Relaxed structures: CuO

Biaxial strain was applied to CuO in the (001) plane. Positive strain is tensile. The atoms and the rest of the lattice relaxed, so that the only stress is the imposed one.

CuO (P42/mmc), +1% biaxial strain in the (001) plane, relaxed in PBE (GPAW):
{"group": "P4_2/mmc", "cell": {"a": 2.988, "c": 5.141}, "sites": [["Cu", "2c", 0, 0.5, 0], ["O", "2f", 0.5, 0.5, 0.25]]}

CuO (P42/mmc), +2% biaxial strain in the (001) plane, relaxed in PBE (GPAW):
{"group": "P4_2/mmc", "cell": {"a": 3.018, "c": 5.105}, "sites": [["Cu", "2c", 0, 0.5, 0], ["O", "2f", 0.5, 0.5, 0.25]]}

CuO (P42/mmc), +3% biaxial strain in the (001) plane, relaxed in PBE (GPAW):
{"group": "P4_2/mmc", "cell": {"a": 3.047, "c": 5.07}, "sites": [["Cu", "2c", 0, 0.5, 0], ["O", "2f", 0.5, 0.5, 0.25]]}

CuO (P42/mmc), +3% biaxial strain in the (001) plane, other dimensions held, relaxed in PBE (GPAW):
{"group": "P4_2/mmc", "cell": {"a": 3.047, "c": 5.178}, "sites": [["Cu", "2c", 0, 0.5, 0], ["O", "2f", 0.5, 0.5, 0.25]]}
